Tetragonal Al4NAs2Bi from first principles

Al4NAs2Bi was built from Ga4NAs2Sb (I-4; itself made from GaAs by substitution) by replacing Ga by Al, then replacing Sb by Bi.

We optimised the atoms and lattice with plane-wave r2SCAN in our DFT code, keeping the symmetry. We then ran the hybrid HISS+SOC (our DFT code) on the result. For comparison we relaxed it with the hybrid HSE06 (our DFT code) and PBEsol (our DFT code).

Computing times, on virtual CPUs of a shared AMD EPYC server
Method | k-points | One run
r2SCAN (our DFT code) | 10×10×10 | 2.6 min on 1 CPU
PBEsol (our DFT code) | 10×10×10 | 84 s on 1 CPU
r2SCAN+rVV10 (VASP) | 10×10×10 | not given
HISS+SOC (our DFT code) | 5×5×5 | 3.2 min on 8 CPUs
HSE06 (our DFT code) | 10×10×10 | 58 s on 16 CPUs
One run is the wall time to compute the 8-atom cell from scratch, at fixed geometry with those k-points, plus any analysis of its bands, orbitals and charges, which differs between methods.

HISS is a doubly range-separated hybrid on PBE, with exact exchange only at middle range. The density of states is a broadened average over interpolated bands, and can be 20% or more from the value at the Fermi level itself.

The crystal is tetragonal (I-4). Its primitive cell in fractional coordinates:
a, b, c = 6.677, 6.677, 6.677 Å; α, β, γ = 131.16°, 131.16°, 71.56°
N 0.75 0.25 0.5
Al 0.6641 0.576 0.5331
Al 0.0429 0.131 0.4669
Al 0.424 0.9571 0.0881
Al 0.869 0.3359 0.9119
As 0.25 0.75 0.5
As 0 0 0
Bi 0.5 0.5 0

At 0 K, r2SCAN finds no imaginary vibration at the zone centre.

Property | Method and value
Band gap (eV) | r2SCAN gives 0.10, HSE06 gives 0.30, PBEsol gives 0.00, HISS+SOC gives 0.36
Formation energy (eV/atom) | r2SCAN gives −0.463, HSE06 gives −0.440, PBEsol gives −0.340
Volume per atom (Å³) | r2SCAN gives 20.64, HSE06 gives 20.56, PBEsol gives 20.55
Bulk modulus (GPa) | PBEsol gives 80
Density of states at E_F (states/eV per atom) | PBEsol gives 0.13
Shear modulus (GPa) | PBEsol gives 38
Debye temperature from elasticity (K) | PBEsol gives 338
Highest phonon at Γ (cm⁻¹) | r2SCAN gives 548, HSE06 gives 558, PBEsol gives 544